Relaxed structures: ZrNb2N3

In ZrNb2N3, every Nb atom was replaced by Ti or Mo. Each began in the structure of ZrNb2N3, and the atoms and the lattice relaxed within its symmetry.

ZrNb2N3 (P-6m2), relaxed in GAM (VASP):
{"group": "P-6m2", "cell": {"a": 3.045, "c": 16.743}, "sites": [["N", "2g", 0, 0, 0.0801], ["N", "2g", 0, 0, 0.2555], ["N", "2g", 0, 0, 0.4178], ["Nb", "1c", "1/3", "2/3", 0], ["Nb", "1f", "2/3", "1/3", 0.5], ["Nb", "2h", "1/3", "2/3", 0.3346], ["Zr", "2i", "2/3", "1/3", 0.1677]]}

ZrNb2N3 (P-6m2), relaxed in BLYP (Quantum ESPRESSO):
{"group": "P-6m2", "cell": {"a": 3.075, "c": 16.965}, "sites": [["N", "2g", 0, 0, 0.0803], ["N", "2g", 0, 0, 0.2547], ["N", "2g", 0, 0, 0.4175], ["Nb", "1c", "1/3", "2/3", 0], ["Nb", "1f", "2/3", "1/3", 0.5], ["Nb", "2h", "1/3", "2/3", 0.334], ["Zr", "2i", "2/3", "1/3", 0.1674]]}

ZrNb2N3 (P-6m2), relaxed in r2SCAN+SOC (our DFT code):
{"group": "P-6m2", "cell": {"a": 3.028, "c": 16.725}, "sites": [["N", "2g", 0, 0, 0.0802], ["N", "2g", 0, 0, 0.2547], ["N", "2g", 0, 0, 0.4175], ["Nb", "1c", "1/3", "2/3", 0], ["Nb", "1f", "2/3", "1/3", 0.5], ["Nb", "2h", "1/3", "2/3", 0.3341], ["Zr", "2i", "2/3", "1/3", 0.1674]]}

ZrNb2N3 (P-6m2), relaxed in WC (SIESTA):
{"group": "P-6m2", "cell": {"a": 3.026, "c": 16.633}, "sites": [["N", "2g", 0, 0, 0.0804], ["N", "2g", 0, 0, 0.2548], ["N", "2g", 0, 0, 0.4176], ["Nb", "1c", "1/3", "2/3", 0], ["Nb", "1f", "2/3", "1/3", 0.5], ["Nb", "2h", "1/3", "2/3", 0.3343], ["Zr", "2i", "2/3", "1/3", 0.1676]]}

ZrTi2N3 (P-6m2), relaxed in PBEsol (our DFT code):
{"group": "P-6m2", "cell": {"a": 3.001, "c": 15.593}, "sites": [["N", "2g", 0, 0, 0.08], ["N", "2g", 0, 0, 0.2592], ["N", "2g", 0, 0, 0.4196], ["Ti", "1c", "1/3", "2/3", 0], ["Ti", "1f", "2/3", "1/3", 0.5], ["Ti", "2h", "1/3", "2/3", 0.3395], ["Zr", "2i", "2/3", "1/3", 0.1696]]}

ZrTi2N3 (P-6m2), relaxed in GAM (VASP):
{"group": "P-6m2", "cell": {"a": 3.039, "c": 15.841}, "sites": [["N", "2g", 0, 0, 0.08], ["N", "2g", 0, 0, 0.2589], ["N", "2g", 0, 0, 0.4195], ["Ti", "1c", "1/3", "2/3", 0], ["Ti", "1f", "2/3", "1/3", 0.5], ["Ti", "2h", "1/3", "2/3", 0.339], ["Zr", "2i", "2/3", "1/3", 0.1695]]}

ZrTi2N3 (P-6m2), relaxed in r2SCAN+SOC (our DFT code):
{"group": "P-6m2", "cell": {"a": 3.02, "c": 15.732}, "sites": [["N", "2g", 0, 0, 0.0801], ["N", "2g", 0, 0, 0.2589], ["N", "2g", 0, 0, 0.4196], ["Ti", "1c", "1/3", "2/3", 0], ["Ti", "1f", "2/3", "1/3", 0.5], ["Ti", "2h", "1/3", "2/3", 0.3393], ["Zr", "2i", "2/3", "1/3", 0.1696]]}

ZrTi2N3 (P-6m2), relaxed in HSE06 (our DFT code):
{"group": "P-6m2", "cell": {"a": 3.005, "c": 15.608}, "sites": [["N", "2g", 0, 0, 0.08], ["N", "2g", 0, 0, 0.2589], ["N", "2g", 0, 0, 0.4196], ["Ti", "1c", "1/3", "2/3", 0], ["Ti", "1f", "2/3", "1/3", 0.5], ["Ti", "2h", "1/3", "2/3", 0.3393], ["Zr", "2i", "2/3", "1/3", 0.1695]]}

ZrMo2N3 (P-6m2), relaxed in r2SCAN (our DFT code):
{"group": "P-6m2", "cell": {"a": 2.957, "c": 16.867}, "sites": [["Mo", "1c", "1/3", "2/3", 0], ["Mo", "1f", "2/3", "1/3", 0.5], ["Mo", "2h", "1/3", "2/3", 0.3371], ["N", "2g", 0, 0, 0.076], ["N", "2g", 0, 0, 0.264], ["N", "2g", 0, 0, 0.4205], ["Zr", "2i", "2/3", "1/3", 0.1702]]}

ZrMo2N3 (P-6m2), relaxed in PBEsol (our DFT code):
{"group": "P-6m2", "cell": {"a": 2.951, "c": 16.566}, "sites": [["Mo", "1c", "1/3", "2/3", 0], ["Mo", "1f", "2/3", "1/3", 0.5], ["Mo", "2h", "1/3", "2/3", 0.3362], ["N", "2g", 0, 0, 0.0774], ["N", "2g", 0, 0, 0.2627], ["N", "2g", 0, 0, 0.4202], ["Zr", "2i", "2/3", "1/3", 0.1698]]}

ZrMo2N3 (P-6m2), relaxed in GAM (VASP):
{"group": "P-6m2", "cell": {"a": 2.984, "c": 16.804}, "sites": [["Mo", "1c", "1/3", "2/3", 0], ["Mo", "1f", "2/3", "1/3", 0.5], ["Mo", "2h", "1/3", "2/3", 0.3367], ["N", "2g", 0, 0, 0.0766], ["N", "2g", 0, 0, 0.2635], ["N", "2g", 0, 0, 0.4206], ["Zr", "2i", "2/3", "1/3", 0.1703]]}

ZrMo2N3 (P-6m2), relaxed in BLYP (Quantum ESPRESSO):
{"group": "P-6m2", "cell": {"a": 3.012, "c": 17.08}, "sites": [["Mo", "1c", "1/3", "2/3", 0], ["Mo", "1f", "2/3", "1/3", 0.5], ["Mo", "2h", "1/3", "2/3", 0.3362], ["N", "2g", 0, 0, 0.0768], ["N", "2g", 0, 0, 0.263], ["N", "2g", 0, 0, 0.4203], ["Zr", "2i", "2/3", "1/3", 0.1696]]}

ZrMo2N3 (P-6m2), relaxed in r2SCAN+SOC (our DFT code):
{"group": "P-6m2", "cell": {"a": 2.957, "c": 16.864}, "sites": [["Mo", "1c", "1/3", "2/3", 0], ["Mo", "1f", "2/3", "1/3", 0.5], ["Mo", "2h", "1/3", "2/3", 0.337], ["N", "2g", 0, 0, 0.0761], ["N", "2g", 0, 0, 0.2639], ["N", "2g", 0, 0, 0.4205], ["Zr", "2i", "2/3", "1/3", 0.1701]]}

ZrMo2N3 (P-6m2), relaxed in HSE06 (our DFT code):
{"group": "P-6m2", "cell": {"a": 2.934, "c": 16.771}, "sites": [["Mo", "1c", "1/3", "2/3", 0], ["Mo", "1f", "2/3", "1/3", 0.5], ["Mo", "2h", "1/3", "2/3", 0.3374], ["N", "2g", 0, 0, 0.0754], ["N", "2g", 0, 0, 0.2646], ["N", "2g", 0, 0, 0.4206], ["Zr", "2i", "2/3", "1/3", 0.1705]]}

ZrMo2N3 (P-6m2), relaxed in WC (SIESTA):
{"group": "P-6m2", "cell": {"a": 2.966, "c": 16.664}, "sites": [["Mo", "1c", "1/3", "2/3", 0], ["Mo", "1f", "2/3", "1/3", 0.5], ["Mo", "2h", "1/3", "2/3", 0.336], ["N", "2g", 0, 0, 0.0777], ["N", "2g", 0, 0, 0.2621], ["N", "2g", 0, 0, 0.4201], ["Zr", "2i", "2/3", "1/3", 0.1695]]}

ZrMo2N3 (P-6m2), held on the lattice of ZrNb2N3, relaxed in r2SCAN (our DFT code):
{"group": "P-6m2", "cell": {"a": 3.028, "c": 16.727}, "sites": [["Mo", "1c", "1/3", "2/3", 0], ["Mo", "1f", "2/3", "1/3", 0.5], ["Mo", "2h", "1/3", "2/3", 0.3364], ["N", "2g", 0, 0, 0.0768], ["N", "2g", 0, 0, 0.2631], ["N", "2g", 0, 0, 0.4205], ["Zr", "2i", "2/3", "1/3", 0.1699]]}

ZrMo2N3 (P-6m2), held on the lattice of ZrNb2N3, relaxed in PBEsol (our DFT code):
{"group": "P-6m2", "cell": {"a": 3.013, "c": 16.534}, "sites": [["Mo", "1c", "1/3", "2/3", 0], ["Mo", "1f", "2/3", "1/3", 0.5], ["Mo", "2h", "1/3", "2/3", 0.3357], ["N", "2g", 0, 0, 0.0778], ["N", "2g", 0, 0, 0.2624], ["N", "2g", 0, 0, 0.4203], ["Zr", "2i", "2/3", "1/3", 0.1696]]}

ZrMo2N3 (P-6m2), held on the lattice of ZrNb2N3, relaxed in GAM (VASP):
{"group": "P-6m2", "cell": {"a": 3.045, "c": 16.743}, "sites": [["Mo", "1c", "1/3", "2/3", 0], ["Mo", "1f", "2/3", "1/3", 0.5], ["Mo", "2h", "1/3", "2/3", 0.3359], ["N", "2g", 0, 0, 0.0773], ["N", "2g", 0, 0, 0.2629], ["N", "2g", 0, 0, 0.4206], ["Zr", "2i", "2/3", "1/3", 0.17]]}

ZrMo2N3 (P-6m2), held on the lattice of ZrNb2N3, relaxed in r2SCAN+SOC (our DFT code):
{"group": "P-6m2", "cell": {"a": 3.028, "c": 16.724}, "sites": [["Mo", "1c", "1/3", "2/3", 0], ["Mo", "1f", "2/3", "1/3", 0.5], ["Mo", "2h", "1/3", "2/3", 0.3363], ["N", "2g", 0, 0, 0.0769], ["N", "2g", 0, 0, 0.263], ["N", "2g", 0, 0, 0.4205], ["Zr", "2i", "2/3", "1/3", 0.1698]]}

ZrMo2N3 (P-6m2), held on the lattice of ZrNb2N3, relaxed in HSE06 (our DFT code):
{"group": "P-6m2", "cell": {"a": 3.01, "c": 16.607}, "sites": [["Mo", "1c", "1/3", "2/3", 0], ["Mo", "1f", "2/3", "1/3", 0.5], ["Mo", "2h", "1/3", "2/3", 0.337], ["N", "2g", 0, 0, 0.076], ["N", "2g", 0, 0, 0.2641], ["N", "2g", 0, 0, 0.4209], ["Zr", "2i", "2/3", "1/3", 0.1704]]}
